Relaxed structures: LiBO2

A uniaxial stress strained LiBO2 along [001]. Positive strain is tensile. Indices refer to the conventional cell of the ordered crystal (I-42d). The atoms and the rest of the lattice relaxed, so that the only stress is the imposed one.

LiBO2 (I-42d), relaxed in PBEsol (VASP):
{"group": "I-42d", "cell": {"a": 4.192, "c": 6.531}, "sites": [["B", "4a", 0, 0, 0], ["Li", "4b", 0, 0, 0.5], ["O", "8d", 0.1587, 0.75, 0.125]]}

LiBO2 (I-42d), relaxed in PBE+D3(BJ) (SIESTA):
{"group": "I-42d", "cell": {"a": 4.211, "c": 6.482}, "sites": [["B", "4a", 0, 0, 0], ["Li", "4b", 0, 0, 0.5], ["O", "8d", 0.1605, 0.75, 0.125]]}

LiBO2 (I-42d), -0.5% uniaxial strain along [001], relaxed in PBEsol (VASP):
{"group": "I-42d", "cell": {"a": 4.2, "c": 6.499}, "sites": [["B", "4a", 0, 0, 0], ["Li", "4b", 0, 0, 0.5], ["O", "8d", 0.1586, 0.75, 0.125]]}

LiBO2 (I-42d), -0.5% uniaxial strain along [001], relaxed in PBE+D3(BJ) (SIESTA):
{"group": "I-42d", "cell": {"a": 4.218, "c": 6.451}, "sites": [["B", "4a", 0, 0, 0], ["Li", "4b", 0, 0, 0.5], ["O", "8d", 0.1605, 0.75, 0.125]]}

LiBO2 (I-42d), -1% uniaxial strain along [001], relaxed in PBEsol (VASP):
{"group": "I-42d", "cell": {"a": 4.207, "c": 6.466}, "sites": [["B", "4a", 0, 0, 0], ["Li", "4b", 0, 0, 0.5], ["O", "8d", 0.1586, 0.75, 0.125]]}

LiBO2 (I-42d), -1% uniaxial strain along [001], relaxed in PBE+D3(BJ) (SIESTA):
{"group": "I-42d", "cell": {"a": 4.225, "c": 6.418}, "sites": [["B", "4a", 0, 0, 0], ["Li", "4b", 0, 0, 0.5], ["O", "8d", 0.1604, 0.75, 0.125]]}

LiBO2 (I-42d), -1.5% uniaxial strain along [001], relaxed in PBEsol (VASP):
{"group": "I-42d", "cell": {"a": 4.214, "c": 6.433}, "sites": [["B", "4a", 0, 0, 0], ["Li", "4b", 0, 0, 0.5], ["O", "8d", 0.1585, 0.75, 0.125]]}

LiBO2 (I-42d), -1.5% uniaxial strain along [001], relaxed in PBE+D3(BJ) (SIESTA):
{"group": "I-42d", "cell": {"a": 4.233, "c": 6.386}, "sites": [["B", "4a", 0, 0, 0], ["Li", "4b", 0, 0, 0.5], ["O", "8d", 0.1603, 0.75, 0.125]]}

LiBO2 (I-42d), -1.5% uniaxial strain along [001], other dimensions held, relaxed in PBEsol (VASP):
{"group": "I-42d", "cell": {"a": 4.192, "c": 6.433}, "sites": [["B", "4a", 0, 0, 0], ["Li", "4b", 0, 0, 0.5], ["O", "8d", 0.1599, 0.75, 0.125]]}

LiBO2 (I-42d), -1.5% uniaxial strain along [001], other dimensions held, relaxed in PBE+D3(BJ) (SIESTA):
{"group": "I-42d", "cell": {"a": 4.211, "c": 6.386}, "sites": [["B", "4a", 0, 0, 0], ["Li", "4b", 0, 0, 0.5], ["O", "8d", 0.1617, 0.75, 0.125]]}
